CaRhAlSi2 (I-4m2)

This crystal was derived from CaPdAlSi2 (I-4m2) by replacing Pd by Rh.

We optimised the atoms and lattice with plane-wave r2SCAN in our DFT code, keeping the symmetry. For comparison we relaxed it with the hybrid HSE06 (our DFT code), PBEsol (our DFT code) and the machine-learned potential MACE-MPA-0.

Computing times, on virtual CPUs of a shared AMD EPYC server
Method | k-points | One run
r2SCAN (our DFT code) | 9×9×9 | 44 s on 1 CPU
PBEsol (our DFT code) | 9×9×9 | 24 s on 1 CPU
LAK (VASP) | 9×9×9 | not given
mBEEF (VASP) | 9×9×9 | not given
HSE06 (our DFT code) | 7×7×7 | 65 s on 2 CPUs
MACE-MPA-0 | n/a | under 1 s on 1 CPU
PBEsol+DMFT (w2dynamics) | 12×12×12 | not given
One run is the wall time to compute the 5-atom cell from scratch, at fixed geometry with those k-points, plus any analysis of its bands, orbitals and charges, which differs between methods. DMFT's k-points and times are for primitive cells, which can have fewer atoms, and one run covers its bands and all the iterations of its loop.

HSE06 tends to make a metal's bands too wide and its moments too large, so a GGA is often nearer to measurement. The density of states is a broadened average over interpolated bands, and can be 20% or more from the value at the Fermi level itself.

Tetragonal, I-4m2 (No. 119), with a = 3.992 Å, c = 10.630 Å
Al 2c (0, 1/2, 1/4)
Si 4e (0, 0, 0.3874)
Ca 2a (0, 0, 0)
Rh 2d (1/2, 0, 1/4)

Property | Method and value
Formation energy (eV/atom) | r2SCAN gives −0.725, HSE06 gives −0.745, PBEsol gives −0.716, MACE-MPA-0 gives −0.682
Volume per atom (Å³) | r2SCAN gives 16.94, HSE06 gives 16.87, PBEsol gives 16.65, MACE-MPA-0 gives 16.98
Bulk modulus (GPa) | HSE06 gives 115, PBEsol gives 115, MACE-MPA-0 gives 114
Density of states at E_F (states/eV per atom) | r2SCAN gives 0.28, HSE06 gives 0.22, PBEsol gives 0.30
Shear modulus (GPa) | HSE06 gives 66, PBEsol gives 65, MACE-MPA-0 gives 54
Debye temperature from elasticity (K) | HSE06 gives 497, PBEsol gives 492, MACE-MPA-0 gives 451
Highest phonon at Γ (cm⁻¹) | r2SCAN gives 420, HSE06 gives 427, PBEsol gives 428, MACE-MPA-0 gives 394

It has no band gap in r2SCAN, and the states at the Fermi level are mainly Si p and Rh d. It has none in HSE06 either. Dynamical mean-field theory (PBEsol+DMFT in w2dynamics; U = 4.5 eV and J = 0.67 eV on Rh d) describes the paramagnet at 600 K. Such results depend on U and J. The paramagnet is a Fermi liquid. It has a mass enhancement of 1.0 and no large unscreened d moment.

At 0 K, r2SCAN finds no imaginary vibration at the zone centre.